Relaxed structures: Mg2ClBr3

Sheets with different numbers of layers were taken from layered Mg2ClBr3, stacked as in the bulk. Each sheet stands free in vacuum, and its atoms and in-plane lattice relaxed.

A sheet of Mg2ClBr3 (P2/m), 1 layer, relaxed in PBE+D3(BJ) (VASP):
12
Lattice="13.0184 0 0 0 3.7711 0 0 0 16.0864" pbc="T T F"
Br 2.151 0 6.446
Br 5.507 1.886 6.449
Br 11.862 1.886 6.551
Cl 8.686 0 6.798
Mg 0 0 8.043
Mg 6.509 0 8.043
Mg 3.301 1.886 7.954
Mg 9.718 1.886 8.133
Cl 4.332 0 9.289
Br 1.157 1.886 9.536
Br 10.868 0 9.64
Br 7.511 1.886 9.637

A sheet of Mg2ClBr3 (P2/m), 2 layers, relaxed in PBE+D3(BJ) (VASP):
24
Lattice="13.0194 0 0 0 3.7689 0 0 0 22.3018" pbc="T T F"
Br 5.481 1.884 6.439
Br 2.161 0 6.468
Br 11.886 1.884 6.52
Cl 8.675 0 6.732
Mg 0.003 0 8.036
Mg 6.505 0 8.01
Mg 3.301 1.884 7.986
Mg 9.716 1.884 8.056
Cl 4.346 0 9.307
Br 1.149 1.884 9.547
Br 10.849 0 9.573
Br 7.523 1.884 9.574
Br 8.599 0 12.729
Br 11.924 1.884 12.727
Br 5.28 1.884 12.755
Cl 2.083 0 12.994
Mg 9.732 1.884 14.245
Mg 6.425 0 14.265
Mg 12.943 0 14.292
Mg 3.128 1.884 14.315
Cl 10.773 0 15.57
Br 4.268 0 15.833
Br 7.562 1.884 15.782
Br 0.947 1.884 15.863
